Monoclinic Sc2Zr3C4 from first principles

The starting structure is a calculated one from the Alexandria database (agm005689468).

Method
Structure relaxed by r2SCAN in our DFT code. Also run on that structure: the hybrid HSE06 (our DFT code). Relaxed separately: PBEsol (our DFT code) and the machine-learned potential PET-OMat-S.

Computing times, on virtual CPUs of a shared AMD EPYC server
Method | k-points | One run
r2SCAN (our DFT code) | 10×10×10 | 1.9 min on 2 CPUs
r2SCAN (VASP) | 10×10×10 | not given
PBEsol (our DFT code) | 10×10×10 | 2.3 min on 1 CPU
r2SCAN+SOC (our DFT code) | 10×10×10 | 1.7 min on 4 CPUs
HSE06 (our DFT code) | 10×10×10 | 53 s on 16 CPUs
PET-OMat-S | n/a | under 1 s on 1 CPU
One run is the wall time to compute the 9-atom cell from scratch, at fixed geometry with those k-points, plus any analysis of its bands, orbitals and charges, which differs between methods.

The formation energy's elemental references include diamond-cubic C. HSE06 tends to make a metal's bands too wide and its moments too large, so a GGA is often nearer to measurement. The density of states is a broadened average over interpolated bands, and can be 20% or more from the value at the Fermi level itself.

Properties
Formation energy (eV/atom): r2SCAN gives −0.907, PBEsol gives −0.774, PET-OMat-S gives −0.758
Volume per atom (Å³): r2SCAN gives 14.57, PBEsol gives 14.17, PET-OMat-S gives 14.57
Bulk modulus (GPa): PBEsol gives 160, PET-OMat-S gives 140
Density of states at E_F (states/eV per atom): r2SCAN gives 0.38, HSE06 gives 0.28, PBEsol gives 0.44
Shear modulus (GPa): PBEsol gives 116, PET-OMat-S gives 108
Debye temperature from elasticity (K): PBEsol gives 633, PET-OMat-S gives 611
Highest phonon at Γ (cm⁻¹): PBEsol gives 623, PET-OMat-S gives 605

It has no band gap in r2SCAN, and the states at the Fermi level are mainly Sc d and Zr d. It has none in HSE06 either.

Stability
At 0 K, PBEsol finds no imaginary vibration at the zone centre.

Structure
Monoclinic, C2/m (No. 12), with a = 11.091 Å, b = 3.331 Å, c = 8.248 Å, β = 120.6°
C 4i (0.2053, 0, 0.301), 4i (0.3986, 0, 0.099)
Sc 4i (0.3883, 0, 0.610)
Zr 2a (0, 0, 0), 4i (0.7964, 0, 0.191)